Relaxed structures: CaPd2Au10

One point defect at a time was put into CaPd2Au10: Au vacancy (10-fold site); Au vacancy (14-fold site); Pd interstitial. The perfect cell has 26 atoms. Its lattice was held, and the atoms relaxed.

CaPd2Au10 (P-1), relaxed in r2SCAN:
{"group": "P-1", "cell": {"a": 5.633, "b": 7.093, "c": 7.196, "alpha": 81.06, "beta": 66.96, "gamma": 66.6}, "sites": [["Au", "1b", 0, 0, 0.5], ["Au", "1f", 0.5, 0, 0.5], ["Au", "2i", 0.0066, 0.6521, 0.334], ["Au", "2i", 0.2825, 0.2196, 0.2147], ["Au", "2i", 0.3412, 0.652, 0.6663], ["Au", "2i", 0.4973, 0.2185, 0.7864], ["Ca", "1a", 0, 0, 0], ["Pd", "1c", 0, 0.5, 0], ["Pd", "1e", 0.5, 0.5, 0]]}

CaPd2Au10 (P-1), relaxed in PBEsol:
{"group": "P-1", "cell": {"a": 5.532, "b": 7.044, "c": 7.132, "alpha": 81.24, "beta": 67.18, "gamma": 66.88}, "sites": [["Au", "1b", 0, 0, 0.5], ["Au", "1f", 0.5, 0, 0.5], ["Au", "2i", 0.0068, 0.6494, 0.3377], ["Au", "2i", 0.2832, 0.2196, 0.2148], ["Au", "2i", 0.3437, 0.6493, 0.6625], ["Au", "2i", 0.4978, 0.2185, 0.7863], ["Ca", "1a", 0, 0, 0], ["Pd", "1c", 0, 0.5, 0], ["Pd", "1e", 0.5, 0.5, 0]]}

A neutral Au vacancy (10-fold site) in CaPd2Au10 (P-1), 26-atom cell, relaxed in r2SCAN:
25
Lattice="2.8166 6.5095 0 -2.8166 0 6.622 8.4497 -6.5095 0" pbc="T T T"
Pd 7.041 -3.255 0
Pd 4.225 3.255 0
Ca 2.82 6.494 0.012
Pd 7 3.257 0.055
Au 8.481 -1.442 1.423
Au 2.727 1.37 1.446
Au 2.672 -1.418 1.545
Au 8.466 1.452 1.46
Au 5.588 -2.202 2.197
Au 0.101 2.239 2.216
Au 5.536 2.231 2.242
Au 2.849 4.233 2.245
Au -1.267 0.003 3.24
Au 7.041 0 3.311
Au 4.083 -0.003 3.382
Au 5.678 -4.308 4.425
Au 2.716 -2.239 4.406
Au 2.784 2.277 4.377
Au 0.097 4.279 4.38
Au 0.145 1.418 5.077
Au 5.617 -1.452 5.162
Au 0.09 -1.37 5.176
Au 5.602 1.442 5.199
Ca 2.814 0.016 6.61
Pd -1.367 3.253 6.567

A neutral Au vacancy (10-fold site) in CaPd2Au10 (P-1), 26-atom cell, relaxed in PBEsol:
25
Lattice="2.7658 6.4787 0 -2.7658 0 6.5741 8.2975 -6.4787 0" pbc="T T T"
Pd 6.915 -3.239 0
Ca 5.533 0.005 0
Pd 4.149 3.239 0
Pd 6.878 3.245 0.05
Ca 2.764 6.474 0
Au 8.325 -1.437 1.416
Au 2.68 1.373 1.444
Au 8.312 1.443 1.446
Au 2.633 -1.403 1.519
Au 5.476 -2.221 2.22
Au 5.441 2.237 2.246
Au 0.089 2.253 2.232
Au 2.801 4.202 2.248
Au -1.239 0.002 3.212
Au 6.915 0 3.287
Au 4.004 -0.002 3.362
Au 2.677 -2.253 4.342
Au 2.731 2.277 4.326
Au 0.09 4.241 4.329
Au 5.587 -4.258 4.354
Au 0.086 -1.373 5.13
Au 5.517 -1.443 5.128
Au 0.133 1.403 5.056
Au 5.504 1.437 5.158
Pd -1.347 3.234 6.524

A neutral Au vacancy (14-fold site) in CaPd2Au10 (P-1), 26-atom cell, relaxed in r2SCAN:
25
Lattice="2.8166 6.5095 0 -2.8166 0 6.622 8.4497 -6.5095 0" pbc="T T T"
Pd 7.018 -3.263 0.01
Ca 5.619 0.05 0.026
Pd 1.42 3.272 0.001
Au 2.83 -1.433 1.416
Au 8.431 -1.419 1.428
Au 2.865 1.492 1.462
Au 8.398 1.477 1.496
Au 8.447 -4.288 2.161
Au 5.579 -2.23 2.191
Au 2.879 4.279 2.192
Au 7.034 -6.504 3.324
Au 1.428 0.019 3.305
Au 4.24 0.015 3.306
Au 7.023 -0.006 3.338
Au 5.582 -4.241 4.408
Au 2.8 -2.335 4.353
Au 2.863 2.263 4.4
Au 0.024 4.179 4.354
Au 5.601 -1.451 5.195
Au 0.027 -1.423 5.192
Au 0.01 1.414 5.234
Au 5.622 1.37 5.265
Pd 4.216 3.25 6.616
Pd 1.428 3.271 6.605
Ca 0.014 6.467 6.569

A neutral Au vacancy (14-fold site) in CaPd2Au10 (P-1), 26-atom cell, relaxed in PBEsol:
25
Lattice="2.7658 6.4787 0 -2.7658 0 6.5741 8.2975 -6.4787 0" pbc="T T T"
Ca 5.516 0.008 0
Pd 4.166 3.245 0.005
Pd 1.394 3.26 0.01
Au 2.779 -1.44 1.42
Au 8.277 -1.392 1.401
Au 2.788 1.464 1.444
Au 8.266 1.475 1.471
Au 8.294 -4.215 2.199
Au 5.498 -2.238 2.204
Au 2.808 4.227 2.218
Au 6.91 -6.47 3.293
Au 1.395 0.007 3.289
Au 4.157 0.017 3.286
Au 6.901 0.013 3.301
Au 2.748 -2.375 4.258
Au 0.027 4.172 4.329
Au 5.499 -4.204 4.353
Au 2.798 2.266 4.359
Au 5.516 -1.448 5.139
Au 0.007 -1.415 5.165
Au 0.006 1.417 5.189
Au 5.523 1.363 5.224
Pd 1.387 -3.23 6.56
Pd 4.135 -3.24 6.571
Ca 0.009 6.457 6.555

A neutral Pd interstitial in CaPd2Au10 (P-1), 26-atom cell, relaxed in r2SCAN:
27
Lattice="2.8166 6.5095 0 -2.8166 0 6.622 8.4497 -6.5095 0" pbc="T T T"
Pd 4.075 3.234 0.025
Ca 2.845 6.407 0.005
Ca 5.332 -0.009 0.112
Pd 6.847 3.156 0.165
Au 8.428 -0.708 0.649
Au 2.592 1.308 1.279
Au 6.004 -4.656 1.396
Au 2.641 -1.424 1.403
Au 6.686 -2.091 2.138
Au 0.144 2.323 2.154
Au 2.58 4.117 2.327
Au 4.891 2.313 2.402
Au 6.926 0.541 2.906
Pd 4.328 -2.916 2.973
Au 9.672 -0.107 3.151
Au 1.193 -0.022 3.242
Au 3.988 -0.117 3.454
Au 0.132 4.14 4.331
Au 2.285 -2.22 4.543
Au 2.718 2.178 4.526
Au 5.801 -4.443 4.55
Au 6.015 -1.39 4.706
Au -0.072 1.418 5.146
Au 5.569 1.455 5.214
Au -0.211 -1.386 5.264
Pd 4.264 -2.937 6.223
Pd 6.989 -3.079 6.601

A neutral Pd interstitial in CaPd2Au10 (P-1), 26-atom cell, relaxed in PBEsol:
27
Lattice="2.7658 6.4787 0 -2.7658 0 6.5741 8.2975 -6.4787 0" pbc="T T T"
Pd 9.606 -3.076 0.001
Pd 3.999 3.21 0.017
Ca 5.257 -0.025 0.073
Pd 6.735 3.157 0.16
Au 8.286 -0.698 0.652
Au 2.548 1.274 1.249
Au 5.906 -4.632 1.393
Au 2.556 -1.437 1.412
Au 6.607 -2.095 2.142
Au 0.168 2.308 2.2
Au 2.541 4.105 2.318
Au 4.805 2.287 2.367
Pd 4.257 -2.893 2.924
Au 6.798 0.523 2.894
Au 9.497 -0.099 3.14
Au 1.185 -0.018 3.245
Au 3.935 -0.123 3.405
Au 0.141 4.123 4.306
Au 2.2 -2.26 4.449
Au 5.679 -4.396 4.511
Au 2.678 2.194 4.46
Au 5.901 -1.397 4.684
Au -0.078 1.427 5.102
Au 5.474 1.433 5.187
Au -0.21 -1.344 5.264
Pd 4.144 -2.896 6.172
Ca 0.019 6.405 6.573
